Relaxed structures: TiSe2

In strained TiSe2, one Ti atom in 9 was replaced by Sc, Nb or Ta. All runs used one cell of 27 atoms, in which the atoms and the lattice normal to the strained plane relaxed.

TiSe2 (P-3m1), under -3.6% of biaxial strain in the (0001) plane, relaxed in PBE+D3(BJ) (VASP):
{"group": "P-3m1", "cell": {"a": 3.356, "c": 5.999}, "sites": [["Se", "2d", "1/3", "2/3", 0.7318], ["Ti", "1a", 0, 0, 0]]}

Sc substituting for Ti in TiSe2 (P-3m1), under -3.6% of biaxial strain in the (0001) plane, 1 in 9, relaxed in PBE+D3(BJ) (VASP):
{"group": "R-3m", "cell": {"a": 10.069, "c": 18.064}, "sites": [["Sc", "3a", 0, 0, 0], ["Se", "18h", 0.1036, 0.5518, 0.5758], ["Se", "18h", 0.1109, 0.2218, 0.2443], ["Se", "18h", 0.111, 0.2219, 0.5775], ["Ti", "6c", 0, 0, 0.333], ["Ti", "18f", 0, 0.3337, 0]]}

Nb substituting for Ti in TiSe2 (P-3m1), under -3.6% of biaxial strain in the (0001) plane, 1 in 9, relaxed in PBE+D3(BJ) (VASP):
{"group": "R-3m", "cell": {"a": 10.069, "c": 18.087}, "sites": [["Nb", "3a", 0, 0, 0], ["Se", "18h", 0.1074, 0.5537, 0.5761], ["Se", "18h", 0.1109, 0.5554, 0.2442], ["Se", "18h", 0.111, 0.2219, 0.2443], ["Ti", "6c", 0, 0, 0.334], ["Ti", "18f", 0, 0.3336, 0]]}

Ta substituting for Ti in TiSe2 (P-3m1), under -3.6% of biaxial strain in the (0001) plane, 1 in 9, relaxed in PBE+D3(BJ) (VASP):
{"group": "R-3m", "cell": {"a": 10.069, "c": 18.127}, "sites": [["Se", "18h", 0.1078, 0.5539, 0.5765], ["Se", "18h", 0.111, 0.222, 0.2443], ["Se", "18h", 0.1111, 0.5556, 0.2444], ["Ta", "3a", 0, 0, 0], ["Ti", "6c", 0, 0, 0.334], ["Ti", "18f", 0, 0.3344, 0]]}
